Crystal record: W2Al2S3O5 (P1)

This crystal was derived from WAlO4 (P21/c) by replacing 37.5% of the O by S in an ordered pattern.

Method
The geometry is from PBEsol (420 eV cutoff). Values from the machine-learned potential PET-OMAD-S follow a separate relaxation.

Computing times, on virtual CPUs of a shared AMD EPYC server
Method | k-points | One run
PBEsol | 7×7×6 | 2.4 min on 1 CPU
PET-OMAD-S | n/a | under 1 s on 1 CPU
One run is the wall time to compute the 12-atom cell from scratch, at fixed geometry with those k-points, plus any analysis of its bands, orbitals and charges, which differs between methods.

The formation energy's elemental references include the S8 molecule. The density of states is a broadened average over interpolated bands, and can be 20% or more from the value at the Fermi level itself.

Properties
Method | Formation energy (eV/atom) | Volume per atom (Å³) | Bulk modulus (GPa) | Density of states within 0.4 eV of E_F (states/eV per atom)
PBEsol | −1.585 | 13.06 | 136 | 0.34
PET-OMAD-S | n/a | 13.03 | 151 | n/a

It has no band gap in PBEsol, and the states at the Fermi level are mainly W d. r2SCAN in a DFT program has no result, as its relaxation didn't settle in 14 steps. The hybrid HSE06 in a DFT program has no result, as its relaxation didn't settle in 14 steps.

Stability
At 0 K, PBEsol finds no imaginary vibration at the zone centre. Its PBEsol energy of mixing from WAlO4 and WAlS4 in the P21/c structure is +172 meV/atom.

Structure
The crystal is triclinic (P1). Its primitive cell in POSCAR format:
W2Al2S3O5
1.0
5.833 -0.4934 -0.0698
-0.4126 4.9146 0.1406
-2.3375 0.3559 5.5391
S O Al W
3 5 2 2
Direct
0.1262 0.6755 0.8746
0.8508 0.2845 0.1513
0.6711 0.725 0.3456
0.8399 0.195 0.6377
0.2122 0.7818 0.4267
0.3172 0.1797 0.1468
0.6326 0.8194 0.8238
0.357 0.2882 0.6522
0.0508 0.4602 0.5256
0.9679 0.0293 0.94
0.5006 0.5131 0.9902
0.4736 0.0483 0.4857